Computed properties of Ag2TaNb5O16 (P1)

Ag2TaNb5O16 was modelled from LiTa3O8 (C2/c) by replacing 83.3% of the Ta by Nb in an ordered pattern, then replacing Li by Ag. The last r2SCAN run on this cell left a force of 0.11 eV/Å, so it isn't at rest in the electronic state that this run found.

The geometry is from r2SCAN (our DFT code, 500 eV cutoff). Single-point runs followed with the hybrid HSE06 (our DFT code).

Computing times, on virtual CPUs of a shared AMD EPYC server
Method | k-points | One run
r2SCAN (our DFT code) | 3×3×4 | 1.7 min on 1 CPU
r2SCAN+D3(BJ) (our DFT code) | 3×3×4 | 3 min on 2 CPUs
HSE06 (our DFT code) | 2×2×2 | 84 s on 1 CPU
r2SCANh (our DFT code) | 2×2×2 | 61 s on 2 CPUs
HSE06+BSE (VASP) | 3×3×5 | not given
One run is the wall time to compute the 24-atom cell from scratch, at fixed geometry with those k-points, plus any analysis of its bands, orbitals and charges, which differs between methods. The time of a method with +BSE in its name includes its semilocal bands and screening, but not the run whose gap it borrows.

A static permittivity above about 25 can be sensitive to the pseudopotential for Ta. Programs then differ by 10 to 40%, and two that agree can share an error.

The crystal is triclinic (P1). Its primitive cell in extended XYZ format, in Å:
24
Lattice="4.8894 -6.0003 -0.0006 4.8284 5.9505 -0.0023 -0.0843 -0.0002 5.1865" pbc="T T T"
Ag 4.818 -4.193 3.883
Ag 4.814 4.147 1.304
O 6.104 -3.608 0.736
O 3.538 3.56 4.447
O 3.604 -3.614 1.832
O 6.023 3.565 3.332
O 5.904 -2.069 2.981
O 3.732 2.024 2.202
O 3.706 -2.035 4.809
O 5.943 1.996 0.361
O 6.106 -0.85 0.448
O 3.538 0.811 4.755
O 3.603 -0.85 2.175
O 6.032 0.805 2.99
O 1.51 0.461 2.817
O 8.12 -0.51 2.368
O 8.087 0.417 4.948
O 1.545 -0.476 0.231
Nb 4.798 1.947 3.889
Nb 4.823 -2.004 1.308
Nb 2.384 1.078 1.259
Nb 7.254 -1.128 3.937
Nb 2.359 -1.064 3.868
Ta 7.258 0.992 1.322

At 0 K, r2SCAN finds no imaginary vibration at the zone centre.

Property | Method and value
Band gap (eV) | r2SCAN gives 1.96, HSE06 gives 3.03
Formation energy (eV/atom) | r2SCAN gives −2.586
Volume per atom (Å³) | r2SCAN gives 12.55
Mean static permittivity | r2SCAN gives 28.7

In r2SCAN the gap is indirect; the valence edge is mainly Ag d and O p; the conduction edge is mainly Nb d. VdW-DF2 in the program VASP disagrees on the volume per atom, giving 13.54 Å³. Excitons were added by the Bethe-Salpeter equation (HSE06+BSE, in VASP), on r2SCAN bands moved rigidly to the gap of HSE06. In tests, such excitons' binding energies lay 10 to 90% above those of published calculations. The ions are held still. In a polar crystal their screening weakens the real binding, at times severalfold if it is well under 1 eV. The equation's k-mesh and limited bands can put its refractive index 5% off, or 10% near the absorption edge. HSE06's gap is often 1 to 3 eV too narrow in a wide-gap crystal, and about 1 eV in a thin film, which puts the excitons too low by as much, and an index up to 15% too high. In HSE06+BSE, the lowest direct exciton's binding energy is 0.46 eV, the lowest bright exciton's energy is 2.76 eV and the mean refractive index at 589 nm is 2.51. The binding energy counts from the smallest direct gap, and that exciton is dark or weak.